Monoclinic Pb2Ge3Si3 from first principles

Pb2Ge3Si3 was modelled from Sn2Ge3Si3 (Pm; itself made from Si by substitution) by replacing Sn by Pb.

Method
We optimised the atoms and lattice with plane-wave r2SCAN in our DFT code, keeping the symmetry. For comparison we relaxed it with PBEsol (our DFT code), the machine-learned potential PET-OMAD-S and AM05 (VASP).

Computing times, on virtual CPUs of a shared AMD EPYC server
Method | k-points | One run
r2SCAN (our DFT code) | 7×9×5 | 2.8 min on 1 CPU
PBEsol (our DFT code) | 7×9×5 | 97 s on 1 CPU
AM05 (VASP) | 7×9×5 | not given
r2SCAN+SOC (our DFT code) | 7×9×5 | 3.2 min on 2 CPUs
HSE06 (our DFT code) | 6×7×4 | 1.9 min on 4 CPUs
HSE12s+SOC (our DFT code) | 6×7×4 | 6 min on 16 CPUs
PET-OMAD-S | n/a | under 1 s on 1 CPU
One run is the wall time to compute the 8-atom cell from scratch, at fixed geometry with those k-points, plus any analysis of its bands, orbitals and charges, which differs between methods.

The density of states is a broadened average over interpolated bands, and can be 20% or more from the value at the Fermi level itself.

Structure
The crystal is monoclinic, Pm (No. 6), with a = 5.939 Å, b = 4.142 Å, c = 8.294 Å, β = 90.3°. Its sites are Si 1b (0.990, 1/2, 0.738), 1a (0.488, 0, 0.518), 1b (0.036, 1/2, 0.260); Ge 1b (0.205, 1/2, 0.992), 1a (0.765, 0, 0.727), 1b (0.262, 1/2, 0.511); Pb 1a (0.490, 0, 0.983), 1a (0.763, 0, 0.271).

Stability
At 0 K, r2SCAN finds no imaginary vibration at the zone centre. In r2SCAN it is unstable against its elements.

Properties
Property | r2SCAN | PBEsol | PET-OMAD-S | AM05
Formation energy (eV/atom) | 0.224 | 0.242 | 0.228 | 0.256
Volume per atom (Å³) | 25.50 | 25.34 | 25.31 | 25.71
Bulk modulus (GPa) | n/a | 58 | 56 | n/a
Density of states within 0.4 eV of E_F (states/eV per atom) | 0.09 | 0.15 | n/a | 0.14
Shear modulus (GPa) | n/a | 33 | 26 | n/a
Debye temperature from elasticity (K) | n/a | 266 | 240 | n/a

It has no band gap in r2SCAN. It has none in HSE06 or HSE12s+SOC either.